PdTe3Se2 (P2/m)

PdTe3Se2 was built from PdTe5 (P2/m) by replacing 40% of the Te by Se in an ordered pattern.

Method
Our DFT code relaxed the cell in r2SCAN, with our DFT code's soft PAW datasets, plane waves to 500 eV, Gaussian smearing of 0.1 eV. A copy was also relaxed with the hybrid HSE06 (our DFT code), PBEsol (our DFT code) and the machine-learned potential PET-OMAD-S.

Computing times, on virtual CPUs of a shared AMD EPYC server
Method | k-points | One run
r2SCAN (our DFT code) | 7×9×5 | 98 s on 1 CPU
PBEsol (our DFT code) | 7×9×5 | 56 s on 1 CPU
SCAN (VASP) | 7×9×5 | not given
v2-sregTM (VASP) | 7×9×5 | not given
HSE06 (our DFT code) | 6×7×4 | 73 s on 4 CPUs
PET-OMAD-S | n/a | under 1 s on 1 CPU
PBEsol+DMFT (w2dynamics) | 8×8×4 | not given
One run is the wall time to compute the 6-atom cell from scratch, at fixed geometry with those k-points, plus any analysis of its bands, orbitals and charges, which differs between methods. DMFT's k-points and times are for primitive cells, which can have fewer atoms, and one run covers its bands and all the iterations of its loop.

HSE06 tends to make a metal's bands too wide and its moments too large, so a GGA is often nearer to measurement. The density of states is a broadened average over interpolated bands, and can be 20% or more from the value at the Fermi level itself.

Structure
{"space_group": "P2/m (No. 10)", "abc_angstrom": [5.164, 4.035, 7.932], "angles": [90, 94.02, 90], "sites": [["Pd", "1a", 0, 0, 0], ["Te", "1f", 0, 0.5, 0.5], ["Se", "2m", 0.2169, 0, 0.7194], ["Te", "2n", 0.3144, 0.5, 0.1212]]}

Properties
Property | r2SCAN | HSE06 | PBEsol | PET-OMAD-S
Formation energy (eV/atom) | −0.151 | −0.155 | −0.186 | −0.180
Volume per atom (Å³) | 27.47 | 27.01 | 25.80 | 25.94
Bulk modulus (GPa) | n/a | n/a | 46 | 44
Density of states within 0.4 eV of E_F (states/eV per atom) | 0.37 | 0.25 | 0.42 | n/a
Shear modulus (GPa) | n/a | n/a | 20 | 19
Debye temperature from elasticity (K) | n/a | n/a | 192 | 188

It has no band gap in r2SCAN, and the states at the Fermi level are mainly Te p and Se p. It has none in HSE06 either. Dynamical mean-field theory (PBEsol+DMFT in w2dynamics; U = 5.1 eV and J = 0.7 eV on Pd d; a static U of 3 eV on Se p and 2 eV on Te p) describes the paramagnet at 600 K. Such results depend on U and J, and some true Mott insulators stay metals. The paramagnet is a Fermi liquid. It has a mass enhancement of 1.0 and no large unscreened d moment.

Stability
At 0 K, r2SCAN finds no imaginary vibration at the zone centre, though HSE06 finds it unstable, with imaginary vibration at the zone centre (down to 27i cm⁻¹).